Relaxed structures: Sn2Ge3Si3

In Sn2Ge3Si3, every Ge atom was replaced by C or Pb. Each began in the structure of Sn2Ge3Si3, and the atoms and the lattice relaxed within its symmetry.

Sn2Ge3Si3 (Cmm2), relaxed in SG4 (VASP):
{"group": "Cmm2", "cell": {"a": 8.127, "b": 8.178, "c": 5.809}, "sites": [["Ge", "2b", 0, 0.5, 0.5048], ["Ge", "4e", 0, 0.2464, 0.2726], ["Si", "2a", 0, 0, 0.5047], ["Si", "4d", 0.2466, 0, 0.7284], ["Sn", "4c", 0.25, 0.25, 0.9943]]}

Sn2Ge3Si3 (Cmm2), relaxed in r2SCAN (our DFT code):
{"group": "Cmm2", "cell": {"a": 8.175, "b": 8.214, "c": 5.839}, "sites": [["Ge", "2b", 0, 0.5, 0.5046], ["Ge", "4e", 0, 0.2467, 0.2715], ["Si", "2a", 0, 0, 0.5045], ["Si", "4d", 0.2469, 0, 0.729], ["Sn", "4c", 0.25, 0.25, 0.995]]}

Sn2Ge3Si3 (Cmm2), relaxed in HSE06 (our DFT code):
{"group": "Cmm2", "cell": {"a": 8.175, "b": 8.213, "c": 5.836}, "sites": [["Ge", "2b", 0, 0.5, 0.5047], ["Ge", "4e", 0, 0.2466, 0.2711], ["Si", "2a", 0, 0, 0.5047], ["Si", "4d", 0.2468, 0, 0.7294], ["Sn", "4c", 0.25, 0.25, 0.9948]]}

Sn2Ge3Si3 (Cmm2), relaxed in LDA (CP2K):
{"group": "Cmm2", "cell": {"a": 8.063, "b": 8.098, "c": 5.741}, "sites": [["Ge", "2b", 0, 0.5, 0.504], ["Ge", "4e", 0, 0.2471, 0.2702], ["Si", "2a", 0, 0, 0.5042], ["Si", "4d", 0.2472, 0, 0.7303], ["Sn", "4c", 0.25, 0.25, 0.9954]]}

Sn2C3Si3 (Cmm2), unstable to distortion according to a learned potential, relaxed in r2SCAN (our DFT code):
{"group": "Cmm2", "cell": {"a": 5.694, "b": 6.785, "c": 6.581}, "sites": [["C", "2b", 0, 0.5, 0.5843], ["C", "4d", 0.2269, 0.5, 0.6855], ["Si", "2a", 0, 0, 0.527], ["Si", "4e", 0, 0.311, 0.3367], ["Sn", "4c", 0.25, 0.25, 0.9222]]}

Sn2C3Si3 (Cmm2), unstable to distortion according to a learned potential, relaxed in HSE06 (our DFT code):
{"group": "Cmm2", "cell": {"a": 5.691, "b": 6.795, "c": 6.45}, "sites": [["C", "2b", 0, 0.5, 0.5847], ["C", "4d", 0.2266, 0.5, 0.6873], ["Si", "2a", 0, 0, 0.5243], ["Si", "4e", 0, 0.3137, 0.3329], ["Sn", "4c", 0.25, 0.25, 0.9253]]}

Sn2C3Si3 (Cmm2), unstable to distortion according to a learned potential, relaxed in LDA (CP2K):
{"group": "Cmm2", "cell": {"a": 5.641, "b": 6.718, "c": 6.395}, "sites": [["C", "2b", 0, 0.5, 0.585], ["C", "4d", 0.2274, 0.5, 0.6877], ["Si", "2a", 0, 0, 0.5243], ["Si", "4e", 0, 0.3119, 0.3323], ["Sn", "4c", 0.25, 0.25, 0.9254]]}

Sn2Pb3Si3 (Cmm2), relaxed in SG4 (VASP):
{"group": "Cmm2", "cell": {"a": 8.659, "b": 8.818, "c": 6.354}, "sites": [["Pb", "2b", 0, 0.5, 0.5241], ["Pb", "4e", 0, 0.2324, 0.2616], ["Si", "2a", 0, 0, 0.5343], ["Si", "4d", 0.2333, 0, 0.7422], ["Sn", "4c", 0.25, 0.25, 0.967]]}

Sn2Pb3Si3 (Cmm2), relaxed in HSE06 (our DFT code):
{"group": "Cmm2", "cell": {"a": 8.762, "b": 8.852, "c": 6.329}, "sites": [["Pb", "2b", 0, 0.5, 0.5243], ["Pb", "4e", 0, 0.2348, 0.26], ["Si", "2a", 0, 0, 0.5299], ["Si", "4d", 0.2339, 0, 0.7421], ["Sn", "4c", 0.25, 0.25, 0.9709]]}

Sn2Pb3Si3 (Cmm2), relaxed in LDA (CP2K):
{"group": "Cmm2", "cell": {"a": 8.586, "b": 8.667, "c": 6.167}, "sites": [["Pb", "2b", 0, 0.5, 0.5214], ["Pb", "4e", 0, 0.2371, 0.2596], ["Si", "2a", 0, 0, 0.5269], ["Si", "4d", 0.2354, 0, 0.7421], ["Sn", "4c", 0.25, 0.25, 0.9741]]}
